Relaxed structures: BaLaAuTe3

In BaLaAuTe3, every La atom was replaced by Sc or Y. Each began in the structure of BaLaAuTe3, and the atoms and the lattice relaxed within its symmetry.

BaYAuTe3 (Cmcm), relaxed in HSE06 (VASP):
{"group": "Cmcm", "cell": {"a": 4.471, "b": 15.056, "c": 11.418}, "sites": [["Au", "4c", 0, 0.4662, 0.25], ["Ba", "4c", 0, 0.2423, 0.75], ["Te", "4c", 0, 0.0792, 0.25], ["Te", "8f", 0, 0.3614, 0.0514], ["Y", "4a", 0, 0, 0]]}

BaYAuTe3 (Cmcm), relaxed in PBEsol (VASP):
{"group": "Cmcm", "cell": {"a": 4.41, "b": 14.769, "c": 11.272}, "sites": [["Au", "4c", 0, 0.4655, 0.25], ["Ba", "4c", 0, 0.2416, 0.75], ["Te", "4c", 0, 0.0802, 0.25], ["Te", "8f", 0, 0.3585, 0.0504], ["Y", "4a", 0, 0, 0]]}

BaYAuTe3 (Cmcm), held on the lattice of BaLaAuTe3, relaxed in HSE06 (VASP):
{"group": "Cmcm", "cell": {"a": 4.573, "b": 15.158, "c": 11.805}, "sites": [["Au", "4c", 0, 0.4669, 0.25], ["Ba", "4c", 0, 0.2407, 0.75], ["Te", "4c", 0, 0.078, 0.25], ["Te", "8f", 0, 0.3648, 0.0548], ["Y", "4a", 0, 0, 0]]}

BaYAuTe3 (Cmcm), held on the lattice of BaLaAuTe3, relaxed in PBEsol (VASP):
{"group": "Cmcm", "cell": {"a": 4.508, "b": 14.851, "c": 11.63}, "sites": [["Au", "4c", 0, 0.4659, 0.25], ["Ba", "4c", 0, 0.2404, 0.75], ["Te", "4c", 0, 0.0784, 0.25], ["Te", "8f", 0, 0.3615, 0.0536], ["Y", "4a", 0, 0, 0]]}

BaYAuTe3 (Cmcm), held on the lattice of BaLaAuTe3, relaxed in r2SCAN (VASP):
{"group": "Cmcm", "cell": {"a": 4.585, "b": 15.178, "c": 11.854}, "sites": [["Au", "4c", 0, 0.4645, 0.25], ["Ba", "4c", 0, 0.2412, 0.75], ["Te", "4c", 0, 0.0769, 0.25], ["Te", "8f", 0, 0.3643, 0.0546], ["Y", "4a", 0, 0, 0]]}
